Mg2Bi3As (C2)

Mg2Bi3As was built from MgAs2 (I4122) by replacing 75% of the As by Sb in an ordered pattern, then replacing Sb by Bi.

Our DFT code relaxed the cell in HSE06, with our DFT code's soft PAW datasets, plane waves to 420 eV, Gaussian smearing of 0.02 eV. A copy was also relaxed with r2SCAN (our DFT code), the hybrid HSEsol+SOC (our DFT code) and the machine-learned potential PET-OMat-S+D3(BJ).

Computing times, on virtual CPUs of a shared AMD EPYC server
Method | k-points | One run
HSE06 (our DFT code) | 6×6×6 | 90 s on 6 CPUs
r2SCAN (our DFT code) | 6×6×6 | 90 s on 1 CPU
SCAN (VASP) | 6×6×6 | not given
HSEsol+SOC (our DFT code) | 4×4×4 | 6.2 min on 16 CPUs
PET-OMat-S+D3(BJ) | n/a | under 1 s on 1 CPU
One run is the wall time to compute the 6-atom cell from scratch, at fixed geometry with those k-points, plus any analysis of its bands, orbitals and charges, which differs between methods. Semilocal runs correct the energies, forces and stresses of HSEsol+SOC (our DFT code) for a coarse k-mesh, and a single run's time leaves them out.

HSEsol is HSE06's screened hybrid on PBEsol in place of PBE.

The crystal is monoclinic, C2 (No. 5), with a = 9.564 Å, b = 9.059 Å, c = 4.969 Å, β = 121.0°. Its sites are Mg 4c (0.225, 0.252, 0.356); Bi 4c (0.270, 0.508, 0.035), 2a (0, 0.793, 0); As 2b (0, 0.188, 1/2).

Band gap (eV): HSE06 gives 0.61, r2SCAN gives 0.51, HSEsol+SOC gives 0.24
Formation energy (eV/atom): HSE06 gives −0.183, r2SCAN gives −0.178, PET-OMat-S+D3(BJ) gives −0.057
Volume per atom (Å³): HSE06 gives 30.74, r2SCAN gives 31.02, HSEsol+SOC gives 29.48, PET-OMat-S+D3(BJ) gives 27.59
Harmonic-mean electron mass (m_e): r2SCAN gives 0.082
Harmonic-mean hole mass (m_e): r2SCAN gives 0.16
Highest TO phonon at Γ (cm⁻¹): PET-OMat-S+D3(BJ) gives 261

OFR2 in the program VASP has no result, as it failed a test of convergence.

At 0 K, PBEsol in our DFT code finds no imaginary vibration at the zone centre, though PET-OMat-S+D3(BJ) finds it unstable, with imaginary vibration at the zone centre (down to 30i cm⁻¹).